Crystal record: Li2InGa4 (C2/m)

Li2InGa4 was built from Ag2InGa4 (C2/m) by replacing Ag by Li.

How was it computed?
PBEsol: plane-wave DFT (GPAW), gave the structure
PET-MAD-S 1.6: machine-learned potential, relaxed for itself

Computing times, on virtual CPUs of a shared AMD EPYC server
Method | k-points | One run
PBEsol (GPAW) | 8×8×7 | 2.7 min on 2 CPUs
r2SCAN (VASP) | 8×8×7 | not given
PET-MAD-S 1.6 | n/a | under 1 s on 1 CPU
One run is the wall time to compute the 7-atom cell from scratch, at fixed geometry with those k-points, plus any analysis of its bands, orbitals and charges, which differs between methods.

The cell's proportions changed by 23% as it relaxed. The density of states is a broadened average over interpolated bands, and can be 20% or more from the value at the Fermi level itself.

Where are the atoms?
{"space_group": "C2/m (No. 12)", "abc_angstrom": [9.708, 5.642, 5.444], "angles": [90, 122.84, 90], "sites": [["Ga", "8j", 0.2963, 0.2709, 0.2961], ["Li", "4i", 0.503, 0, 0.2376], ["In", "2a", 0, 0, 0]]}

What is known of its stability?
At 0 K, PET-MAD-S 1.6 finds it unstable, with imaginary vibration in a supercell of 56 atoms (down to 26i cm⁻¹).

What does the calculation predict?
Property | PBEsol | PET-MAD-S 1.6
Formation energy (eV/atom) | −0.117 | −0.101
Volume per atom (Å³) | 17.90 | 18.49
Bulk modulus (GPa) | n/a | 38
Density of states at E_F (states/eV per atom) | 0.37 | n/a

It has no band gap in PBEsol.